NaTlHg2Sb2 (P-3m1)

NaTlHg2Sb2 was built from CsTlZn2Sb2 (P-3m1) by replacing Zn by Hg, then replacing Cs by Na.

How was it computed?
The geometry is from PBEsol (VASP, 450 eV cutoff) under symmetry constraints. Values from the machine-learned potential MACE-MPA-0+D3(BJ) and r2SCAN (VASP) follow a separate relaxation.

Computing times, on virtual CPUs of a shared Intel Xeon server
Method | k-points | One run
PBEsol (VASP) | 6×6×3 | 31 s on 1 CPU
r2SCAN (VASP) | 6×6×3 | 94 s on 1 CPU
MACE-MPA-0+D3(BJ) | n/a | under 1 s on 1 CPU
One run is the wall time to compute the 6-atom cell from scratch, at fixed geometry with those k-points, plus any analysis of its bands, orbitals and charges, which differs between methods.

An atom moved by 0.9 Å as the cell relaxed, so its bonds may not be those that it was built with.

Where are the atoms?
data_NaTlHg2Sb2
_symmetry_space_group_name_H-M 'P-3m1'
_symmetry_Int_Tables_number 164
_cell_length_a 4.785
_cell_length_b 4.785
_cell_length_c 8.473
_cell_angle_alpha 90
_cell_angle_beta 90
_cell_angle_gamma 120
loop_
_atom_site_label
_atom_site_fract_x
_atom_site_fract_y
_atom_site_fract_z
Hg1 0.3333 0.6667 0.1948
Sb1 0.6667 0.3333 0.2589
Na1 0 0 0
Tl1 0 0 0.5

What is known of its stability?
At 0 K, PBEsol finds no imaginary vibration at the zone centre.

What does the calculation predict?
Property | Method and value
Formation energy (eV/atom) | PBEsol gives −0.113, MACE-MPA-0+D3(BJ) gives −0.123, r2SCAN gives −0.164
Volume per atom (Å³) | PBEsol gives 28.00, MACE-MPA-0+D3(BJ) gives 27.37, r2SCAN gives 29.82
Bulk modulus (GPa) | PBEsol gives 26, MACE-MPA-0+D3(BJ) gives 29
Shear modulus (GPa) | PBEsol gives 12, MACE-MPA-0+D3(BJ) gives 13

It has no band gap in PBEsol. VdW-DF2 in the program VASP disagrees on the volume per atom, giving 34.54 Å³. The hybrid r2SCANh in the program VASP has no result, as it ends with partly filled bands, in which exact exchange at long range can trap a run.